Computed properties of Au3Ag9Sn4 (P3m1)

The starting structure is that of Ag3Sn (P-6m2), with 1/4 of the Ag replaced by Au in one ordered arrangement.

The geometry is from r2SCAN (our DFT code, 500 eV cutoff) under symmetry constraints. Values from PBEsol (our DFT code), the hybrid HSE03+SOC (our DFT code) and the machine-learned potential MACE-MPA-0 follow a separate relaxation.

Computing times, on virtual CPUs of a shared AMD EPYC server
Method | k-points | One run
r2SCAN (our DFT code) | 12×12×1 | 2.5 min on 1 CPU
r2SCAN (VASP) | 12×12×1 | not given
PBEsol (our DFT code) | 12×12×1 | 1.9 min on 1 CPU
r2SCAN+SOC (our DFT code) | 12×12×1 | 2.5 min on 16 CPUs
HSE03+SOC (our DFT code) | 11×11×1 | 10 min on 16 CPUs
HSE06 (our DFT code) | 11×11×1 | 3.9 min on 12 CPUs
MACE-MPA-0 | n/a | under 1 s on 1 CPU
One run is the wall time to compute the 16-atom cell from scratch, at fixed geometry with those k-points, plus any analysis of its bands, orbitals and charges, which differs between methods.

HSE03+SOC tends to make a metal's bands too wide and its moments too large, so a GGA is often nearer to measurement. HSE03 is the screened hybrid HSE with about the range that was first printed for it, which is shorter than HSE06's. The density of states is a broadened average over interpolated bands, and can be 20% or more from the value at the Fermi level itself. The k-mesh alone can make changes of about 3% in the density of states, so its trend here is hardly resolved.

The crystal is trigonal (P3m1). Its primitive cell in POSCAR format:
Au3Ag9Sn4
1.0
3.0703 0 0
-1.5352 2.659 0
0 0 38.2681
Ag Sn Au
9 4 3
Direct
0.3333 0.6667 0.1253
0.3333 0.6667 0.3753
0 0 0.3165
0 0 0.4343
0.3333 0.6667 0.6251
0 0 0.5661
0 0 0.6842
0.3333 0.6667 0.8745
0 0 0.8158
0.3333 0.6667 0
0.3333 0.6667 0.2484
0.3333 0.6667 0.5002
0.3333 0.6667 0.7498
0 0 0.0663
0 0 0.1845
0 0 0.9338

Method | Formation energy (eV/atom) | Density of states within 0.4 eV of E_F (states/eV per atom)
r2SCAN | 0.119 | 0.33
PBEsol | 0.065 | 0.34
HSE03+SOC | n/a | 0.26
MACE-MPA-0 | 0.051 | n/a

At 0 K, PBEsol finds a vibration that is very soft or unstable. In r2SCAN it is unstable against its elements.